Relaxed structures: CoFe5

A uniaxial stress strained CoFe5 along [100]. Positive strain is tensile. Indices refer to the conventional cell of the ordered crystal (Amm2). On the hexagonal axes of the simpler crystal in which Co and Fe aren't told apart, [100] is of the type <0001>. The atoms and the rest of the lattice relaxed, so that the only stress is the imposed one.

CoFe5 (Amm2), +0.8% uniaxial strain along [100], spin-polarized, relaxed in PBEsol (doubtful):
{"group": "Amm2", "cell": {"a": 3.896, "b": 2.418, "c": 12.671}, "sites": [["Co", "2a", 0, 0, 0.999], ["Fe", "2a", 0, 0, 0.3327], ["Fe", "2a", 0, 0, 0.6673], ["Fe", "2b", 0.5, 0, 0.11], ["Fe", "2b", 0.5, 0, 0.4428], ["Fe", "2b", 0.5, 0, 0.7763]]}

CoFe5 (Amm2), +1.6% uniaxial strain along [100], spin-polarized, relaxed in PBEsol (doubtful):
{"group": "Amm2", "cell": {"a": 3.927, "b": 2.415, "c": 12.664}, "sites": [["Co", "2a", 0, 0, 0.0009], ["Fe", "2a", 0, 0, 0.3326], ["Fe", "2a", 0, 0, 0.6671], ["Fe", "2b", 0.5, 0, 0.2237], ["Fe", "2b", 0.5, 0, 0.5573], ["Fe", "2b", 0.5, 0, 0.8901]]}

CoFe5 (Amm2), +2.4% uniaxial strain along [100], spin-polarized, relaxed in PBEsol (doubtful):
{"group": "Amm2", "cell": {"a": 3.958, "b": 2.411, "c": 12.66}, "sites": [["Co", "2a", 0, 0, 0.9991], ["Fe", "2a", 0, 0, 0.3331], ["Fe", "2a", 0, 0, 0.6674], ["Fe", "2b", 0.5, 0, 0.1098], ["Fe", "2b", 0.5, 0, 0.4426], ["Fe", "2b", 0.5, 0, 0.7762]]}

CoFe5 (Amm2), +2.4% uniaxial strain along [100], other dimensions held, spin-polarized, relaxed in PBEsol (doubtful):
{"group": "Amm2", "cell": {"a": 3.958, "b": 2.422, "c": 12.679}, "sites": [["Co", "2a", 0, 0, 0.9991], ["Fe", "2a", 0, 0, 0.3331], ["Fe", "2a", 0, 0, 0.6674], ["Fe", "2b", 0.5, 0, 0.1099], ["Fe", "2b", 0.5, 0, 0.4426], ["Fe", "2b", 0.5, 0, 0.7763]]}
